Relaxed structures: Pt3Cu2

Films of Pt3Cu2 with (10-10) faces were cut to different thicknesses. Each has the bulk's composition, and bare surfaces. The in-plane lattice was held at the bulk's, and all atoms relaxed.

Pt3Cu2 (P-3m1), relaxed in r2SCAN:
{"group": "P-3m1", "cell": {"a": 2.717, "c": 10.949}, "sites": [["Cu", "2d", "1/3", "2/3", 0.806], ["Pt", "1a", 0, 0, 0], ["Pt", "2d", "1/3", "2/3", 0.3874]]}

Pt3Cu2 (P-3m1), relaxed in PBEsol:
{"group": "P-3m1", "cell": {"a": 2.703, "c": 10.876}, "sites": [["Cu", "2d", "1/3", "2/3", 0.8056], ["Pt", "1a", 0, 0, 0], ["Pt", "2d", "1/3", "2/3", 0.3886]]}

The (10-10) surface of Pt3Cu2 (P-3m1), 4.7 Å film, relaxed in r2SCAN:
10
Lattice="2.7166 0 0 0 10.9497 0 0 0 16.9012" pbc="T T F"
Pt 0 4.829 6.383
Pt 1.358 0.314 7.322
Cu 0 2.476 7.332
Cu 0 9.072 7.427
Pt 0 6.705 8.175
Pt 1.358 4.245 8.726
Cu 1.358 1.878 9.474
Cu 1.358 8.474 9.569
Pt 0 10.636 9.579
Pt 1.358 6.121 10.519

The (10-10) surface of Pt3Cu2 (P-3m1), 4.7 Å film, relaxed in PBEsol:
10
Lattice="2.703 0 0 0 10.8758 0 0 0 16.9012" pbc="T T F"
Pt 0 4.79 6.384
Pt 1.351 0.301 7.327
Cu 0 2.455 7.334
Cu 0 9 7.437
Pt 0 6.644 8.187
Pt 1.351 4.231 8.714
Cu 1.351 1.875 9.464
Cu 1.351 8.421 9.568
Pt 0 10.575 9.574
Pt 1.351 6.086 10.517

The (10-10) surface of Pt3Cu2 (P-3m1), 7.0 Å film, relaxed in r2SCAN:
15
Lattice="2.7166 0 0 0 10.9497 0 0 0 19.2419" pbc="T T F"
Pt 0 4.46 6.542
Cu 0 8.815 6.815
Pt 1.358 10.941 7.269
Cu 0 2.12 7.896
Pt 0 6.614 8.054
Pt 1.358 4.168 8.833
Cu 1.358 8.81 8.898
Pt 0 0 9.621
Cu 1.358 2.14 10.344
Pt 1.358 6.782 10.409
Pt 0 4.336 11.188
Cu 0 8.83 11.346
Pt 1.358 0.008 11.972
Cu 0 2.135 12.427
Pt 0 6.49 12.7

The (10-10) surface of Pt3Cu2 (P-3m1), 7.0 Å film, relaxed in PBEsol:
15
Lattice="2.703 0 0 0 10.8758 0 0 0 19.2419" pbc="T T F"
Pt 0 4.393 6.564
Cu 0 8.772 6.821
Pt 1.351 0.009 7.289
Cu 0 2.124 7.941
Pt 0 6.568 8.027
Pt 1.351 4.185 8.859
Cu 1.351 8.74 8.904
Pt 0 0 9.621
Cu 1.351 2.135 10.338
Pt 1.351 6.691 10.383
Pt 0 4.308 11.215
Cu 0 8.752 11.301
Pt 1.351 10.867 11.953
Cu 0 2.104 12.421
Pt 0 6.482 12.678

The (10-10) surface of Pt3Cu2 (P-3m1), 9.4 Å film, relaxed in r2SCAN:
20
Lattice="2.7166 0 0 0 10.9497 0 0 0 21.5826" pbc="T T F"
Pt 0 4.439 6.563
Cu 0 8.845 6.823
Pt 1.358 0.023 7.273
Cu 0 2.143 7.942
Pt 0 6.628 8.022
Pt 1.358 4.211 8.862
Cu 1.358 8.795 8.897
Pt 0 0.012 9.613
Cu 1.358 2.106 10.386
Pt 1.358 6.727 10.403
Pt 0 4.223 11.179
Cu 0 8.843 11.196
Pt 1.358 10.938 11.97
Cu 0 2.155 12.686
Pt 0 6.739 12.721
Pt 1.358 4.322 13.56
Cu 1.358 8.806 13.641
Pt 0 10.927 14.31
Cu 1.358 2.104 14.759
Pt 1.358 6.511 15.019

The (10-10) surface of Pt3Cu2 (P-3m1), 9.4 Å film, relaxed in PBEsol:
20
Lattice="2.703 0 0 0 10.8758 0 0 0 21.5826" pbc="T T F"
Pt 0 4.395 6.58
Cu 0 8.785 6.833
Pt 1.351 0.025 7.295
Cu 0 2.132 7.976
Pt 0 6.578 8.027
Pt 1.351 4.202 8.872
Cu 1.351 8.732 8.908
Pt 0 0.011 9.621
Cu 1.351 2.104 10.388
Pt 1.351 6.658 10.395
Pt 0 4.218 11.188
Cu 0 8.772 11.194
Pt 1.351 10.865 11.961
Cu 0 2.144 12.675
Pt 0 6.674 12.71
Pt 1.351 4.298 13.556
Cu 1.351 8.743 13.606
Pt 0 10.851 14.287
Cu 1.351 2.09 14.75
Pt 1.351 6.481 15.002
